Computed properties of Ca3LaSn2 (P-3m1)

Ca3LaSn2 was built from La2Pb (P63/mmc; itself made from La2In by substitution) by replacing Pb by Sn, then replacing 75% of the La by Ca in an ordered pattern.

Structure relaxed by PBE in a DFT program. Relaxed separately: the machine-learned potential PET-MAD-S 1.6 and r2SCAN.

Computing times, on virtual CPUs of a shared Intel Xeon (Granite Rapids) server
Method | k-points | One run
PBE | 8×8×5 | 24 s on 1 CPU
r2SCAN | 8×8×5 | 38 s on 1 CPU
PET-MAD-S 1.6 | n/a | under 1 s on 1 CPU
One run is the wall time to compute the 6-atom cell from scratch, at fixed geometry with those k-points, plus any analysis of its bands, orbitals and charges, which differs between methods.

A machine-learned potential finds that this structure, once disturbed, distorts and gains at least 20 meV per atom. The density of states is a broadened average over interpolated bands, and can be 20% or more from the value at the Fermi level itself.

{"space_group": "P-3m1 (No. 164)", "abc_angstrom": [5.443, 5.443, 7.287], "angles": [90, 90, 120], "sites": [["La", "1a", 0, 0, 0], ["Ca", "1b", 0, 0, 0.5], ["Ca", "2d", 0.6667, 0.3333, 0.2763], ["Sn", "2d", 0.3333, 0.6667, 0.241]]}

Formation energy (eV/atom): PBE gives −0.611, PET-MAD-S 1.6 gives −0.719, r2SCAN gives −0.710
Volume per atom (Å³): PBE gives 31.16, PET-MAD-S 1.6 gives 30.57, r2SCAN gives 30.92
Bulk modulus (GPa): PET-MAD-S 1.6 gives 42
Density of states within 0.4 eV of E_F (states/eV per atom): PBE gives 0.55, r2SCAN gives 0.50

It has no band gap in PBE.

At 0 K, PET-MAD-S 1.6 finds it unstable, with imaginary vibration in a supercell of 48 atoms (down to 27i cm⁻¹).